Crystal record: Ag4Cd2Si2Se7S (Pm)

Ag4Cd2Si2Se7S was modelled from Ag2CdSiS4 (Pmn21) by replacing 87.5% of the S by Se in an ordered pattern.

HSE06: hybrid DFT (our DFT code), gave the structure
r2SCAN: meta-GGA DFT (our DFT code), relaxed for itself
PET-OMat-S: machine-learned potential, relaxed for itself

Computing times, on virtual CPUs of a shared AMD EPYC server
Method | k-points | One run
HSE06 (our DFT code) | 2×3×3 | 3.1 min on 2 CPUs
r2SCAN (our DFT code) | 3×4×4 | 2.1 min on 2 CPUs
LAK (VASP) | 3×4×4 | not given
MS-PBEl (VASP) | 3×4×4 | not given
sX-LDA (VASP) | 2×2×2 | not given
PET-OMat-S | n/a | under 1 s on 1 CPU
One run is the wall time to compute the 16-atom cell from scratch, at fixed geometry with those k-points, plus any analysis of its bands, orbitals and charges, which differs between methods. Semilocal runs correct the energies, forces and stresses of HSE06 (our DFT code) for a coarse k-mesh, and a single run's time leaves them out.

The formation energy's elemental references include the S8 molecule. The HSE06 k-mesh is coarse, which can put its gap about 0.05 eV off.

The crystal is monoclinic, Pm (No. 6), with a = 6.855 Å, b = 8.080 Å, c = 7.368 Å, β = 90.1°. Its sites are Si 1a (0.009, 0, 0.674), 1b (0.516, 1/2, 0.327); Se 1a (0.134, 0, 0.389), 1b (0.630, 1/2, 0.617), 1b (0.184, 1/2, 0.319), 2c (0.121, 0.227, 0.830), 2c (0.619, 0.270, 0.171); S 1a (0.697, 0, 0.675); Ag 2c (0.002, 0.240, 0.175), 2c (0.507, 0.244, 0.819); Cd 1a (0.525, 0, 0.368), 1b (0.020, 1/2, 0.641).

Band gap (eV): HSE06 gives 1.49, r2SCAN gives 0.91
Formation energy (eV/atom): HSE06 gives −0.500, r2SCAN gives −0.470, PET-OMat-S gives −0.384
Volume per atom (Å³): HSE06 gives 25.50, r2SCAN gives 25.24, PET-OMat-S gives 26.01
Bulk modulus (GPa): PET-OMat-S gives 46
Harmonic-mean electron mass (m_e): r2SCAN gives 0.140
Harmonic-mean hole mass (m_e): r2SCAN gives 0.55

In HSE06 the gap is direct. Local-orbital WC in the program GPAW disagrees on the band gap, giving 0.31 eV. PBEsol in our DFT code disagrees on the band gap, giving 0.39 eV.

At 0 K, HSE06 finds no imaginary vibration at the zone centre.